Relaxed structures: Mn2NiZn

Films of Mn2NiZn with (110) faces were cut to different thicknesses. Each has the bulk's composition, and bare surfaces. The in-plane lattice was held at the bulk's, and all atoms relaxed.

Mn2NiZn (P4/mmm), spin-polarized, relaxed in PBEsol (Quantum ESPRESSO):
{"group": "P4/mmm", "cell": {"a": 2.893, "c": 5.881}, "sites": [["Mn", "2g", 0, 0, 0.2621], ["Ni", "1d", 0.5, 0.5, 0.5], ["Zn", "1c", 0.5, 0.5, 0]]}

The (110) surface of Mn2NiZn (P4/mmm), 4.1 Å film, spin-polarized, relaxed in PBEsol (Quantum ESPRESSO):
8
Lattice="5.8824 0 0 0 4.0913 0 0 0 15.0428" pbc="T T F"
Mn 1.553 2.046 6.439
Mn 4.329 2.046 6.439
Zn 0 0 6.464
Ni 2.941 0 6.662
Ni 2.941 2.046 8.381
Mn 1.553 0 8.604
Mn 4.329 0 8.604
Zn 0 2.046 8.578

The (110) surface of Mn2NiZn (P4/mmm), 6.1 Å film, spin-polarized, relaxed in PBEsol (Quantum ESPRESSO):
12
Lattice="5.8824 0 0 0 4.0913 0 0 0 17.0856" pbc="T T F"
Zn 0 0 6.439
Mn 1.577 2.046 6.431
Mn 4.305 2.046 6.431
Ni 2.941 0 6.659
Mn 1.508 0 8.543
Mn 4.374 0 8.543
Zn 0 2.046 8.543
Ni 2.941 2.046 8.543
Ni 2.941 0 10.427
Zn 0 0 10.647
Mn 1.577 2.046 10.655
Mn 4.305 2.046 10.655

The (110) surface of Mn2NiZn (P4/mmm), 8.2 Å film, spin-polarized, relaxed in PBEsol (Quantum ESPRESSO):
16
Lattice="5.8824 0 0 0 4.0913 0 0 0 19.1284" pbc="T T F"
Zn 0 0 6.447
Mn 1.576 2.046 6.414
Mn 4.307 2.046 6.414
Ni 2.941 0 6.669
Zn 0 2.046 8.482
Ni 2.941 2.046 8.526
Mn 1.516 0 8.555
Mn 4.366 0 8.555
Zn 0 0 10.646
Ni 2.941 0 10.602
Mn 1.516 2.046 10.574
Mn 4.366 2.046 10.574
Ni 2.941 2.046 12.459
Mn 1.576 0 12.715
Mn 4.307 0 12.715
Zn 0 2.046 12.681
